Relaxed structures: MnFe14Co

A uniaxial stress strained MnFe14Co along [100]. Positive strain is tensile. The atoms and the rest of the lattice relaxed, so that the only stress is the imposed one.

MnFe14Co (Cmmm), -1% uniaxial strain along [100], spin-polarized, relaxed in PBEsol (VASP):
{"group": "Cmmm", "cell": {"a": 5.519, "b": 7.914, "c": 7.908}, "sites": [["Co", "2c", 0, 0.5, 0.5], ["Fe", "2b", 0, 0.5, 0], ["Fe", "2d", 0, 0, 0.5], ["Fe", "4e", 0.25, 0.25, 0], ["Fe", "4f", 0.25, 0.25, 0.5], ["Fe", "8n", 0, 0.2497, 0.2499], ["Fe", "8o", 0.2493, 0, 0.2487], ["Mn", "2a", 0, 0, 0]]}

MnFe14Co (Cmmm), -0.5% uniaxial strain along [100], spin-polarized, relaxed in PBEsol (VASP):
{"group": "Cmmm", "cell": {"a": 5.547, "b": 7.901, "c": 7.894}, "sites": [["Co", "2c", 0, 0.5, 0.5], ["Fe", "2b", 0, 0.5, 0], ["Fe", "2d", 0, 0, 0.5], ["Fe", "4e", 0.25, 0.25, 0], ["Fe", "4f", 0.25, 0.25, 0.5], ["Fe", "8n", 0, 0.2497, 0.2499], ["Fe", "8o", 0.2494, 0, 0.2487], ["Mn", "2a", 0, 0, 0]]}

MnFe14Co (Cmmm), +0.5% uniaxial strain along [100], spin-polarized, relaxed in PBEsol (VASP):
{"group": "Cmmm", "cell": {"a": 5.603, "b": 7.874, "c": 7.867}, "sites": [["Co", "2c", 0, 0.5, 0.5], ["Fe", "2b", 0, 0.5, 0], ["Fe", "2d", 0, 0, 0.5], ["Fe", "4e", 0.25, 0.25, 0], ["Fe", "4f", 0.25, 0.25, 0.5], ["Fe", "8n", 0, 0.2496, 0.2499], ["Fe", "8o", 0.2494, 0, 0.2487], ["Mn", "2a", 0, 0, 0]]}

MnFe14Co (Cmmm), +1% uniaxial strain along [100], spin-polarized, relaxed in PBEsol (VASP):
{"group": "Cmmm", "cell": {"a": 5.631, "b": 7.861, "c": 7.853}, "sites": [["Co", "2c", 0, 0.5, 0.5], ["Fe", "2b", 0, 0.5, 0], ["Fe", "2d", 0, 0, 0.5], ["Fe", "4e", 0.25, 0.25, 0], ["Fe", "4f", 0.25, 0.25, 0.5], ["Fe", "8n", 0, 0.2496, 0.2499], ["Fe", "8o", 0.2494, 0, 0.2487], ["Mn", "2a", 0, 0, 0]]}

MnFe14Co (Cmmm), +1% uniaxial strain along [100], other dimensions held, spin-polarized, relaxed in PBEsol (VASP):
{"group": "Cmmm", "cell": {"a": 5.631, "b": 7.887, "c": 7.88}, "sites": [["Co", "2c", 0, 0.5, 0.5], ["Fe", "2b", 0, 0.5, 0], ["Fe", "2d", 0, 0, 0.5], ["Fe", "4e", 0.25, 0.25, 0], ["Fe", "4f", 0.25, 0.25, 0.5], ["Fe", "8n", 0, 0.2495, 0.2498], ["Fe", "8o", 0.2494, 0, 0.2487], ["Mn", "2a", 0, 0, 0]]}
